Relaxed structures: TaRhP

In TaRhP, every Ta atom was replaced by Ti, Mo or Hf. Each began in the structure of TaRhP, and the atoms and the lattice relaxed within its symmetry.

TaRhP (P-62m), relaxed in PBEsol (our DFT code):
{"group": "P-62m", "cell": {"a": 6.209, "c": 3.772}, "sites": [["P", "1a", 0, 0, 0], ["P", "2d", "1/3", "2/3", 0.5], ["Rh", "3g", 0, 0.2669, 0.5], ["Ta", "3f", 0, 0.5969, 0]]}

TaRhP (P-62m), relaxed in revTPSS (VASP):
{"group": "P-62m", "cell": {"a": 6.222, "c": 3.765}, "sites": [["P", "1a", 0, 0, 0], ["P", "2d", "1/3", "2/3", 0.5], ["Rh", "3g", 0, 0.2659, 0.5], ["Ta", "3f", 0, 0.5962, 0]]}

TiRhP (P-62m), relaxed in revTPSS (VASP):
{"group": "P-62m", "cell": {"a": 6.238, "c": 3.616}, "sites": [["P", "1a", 0, 0, 0], ["P", "2d", "1/3", "2/3", 0.5], ["Rh", "3g", 0, 0.258, 0.5], ["Ti", "3f", 0, 0.5897, 0]]}

MoRhP (P-62m), relaxed in PBEsol (our DFT code):
{"group": "P-62m", "cell": {"a": 5.994, "c": 3.871}, "sites": [["Mo", "3f", 0, 0.5988, 0], ["P", "1a", 0, 0, 0], ["P", "2d", "1/3", "2/3", 0.5], ["Rh", "3g", 0, 0.2636, 0.5]]}

MoRhP (P-62m), relaxed in revTPSS (VASP):
{"group": "P-62m", "cell": {"a": 6.005, "c": 3.874}, "sites": [["Mo", "3f", 0, 0.5978, 0], ["P", "1a", 0, 0, 0], ["P", "2d", "1/3", "2/3", 0.5], ["Rh", "3g", 0, 0.2626, 0.5]]}

HfRhP (P-62m), relaxed in PBEsol (our DFT code):
{"group": "P-62m", "cell": {"a": 6.406, "c": 3.739}, "sites": [["Hf", "3f", 0, 0.5903, 0], ["P", "1a", 0, 0, 0], ["P", "2d", "1/3", "2/3", 0.5], ["Rh", "3g", 0, 0.2571, 0.5]]}

HfRhP (P-62m), relaxed in revTPSS (VASP):
{"group": "P-62m", "cell": {"a": 6.426, "c": 3.72}, "sites": [["Hf", "3f", 0, 0.5906, 0], ["P", "1a", 0, 0, 0], ["P", "2d", "1/3", "2/3", 0.5], ["Rh", "3g", 0, 0.2569, 0.5]]}

HfRhP (P-62m), held on the lattice of TaRhP, relaxed in r2SCAN (our DFT code):
{"group": "P-62m", "cell": {"a": 6.239, "c": 3.79}, "sites": [["Hf", "3f", 0, 0.5881, 0], ["P", "1a", 0, 0, 0], ["P", "2d", "1/3", "2/3", 0.5], ["Rh", "3g", 0, 0.2563, 0.5]]}

HfRhP (P-62m), held on the lattice of TaRhP, relaxed in PBEsol (our DFT code):
{"group": "P-62m", "cell": {"a": 6.209, "c": 3.772}, "sites": [["Hf", "3f", 0, 0.5875, 0], ["P", "1a", 0, 0, 0], ["P", "2d", "1/3", "2/3", 0.5], ["Rh", "3g", 0, 0.2548, 0.5]]}

HfRhP (P-62m), held on the lattice of TaRhP, relaxed in revTPSS (VASP):
{"group": "P-62m", "cell": {"a": 6.222, "c": 3.765}, "sites": [["Hf", "3f", 0, 0.5874, 0], ["P", "1a", 0, 0, 0], ["P", "2d", "1/3", "2/3", 0.5], ["Rh", "3g", 0, 0.2545, 0.5]]}
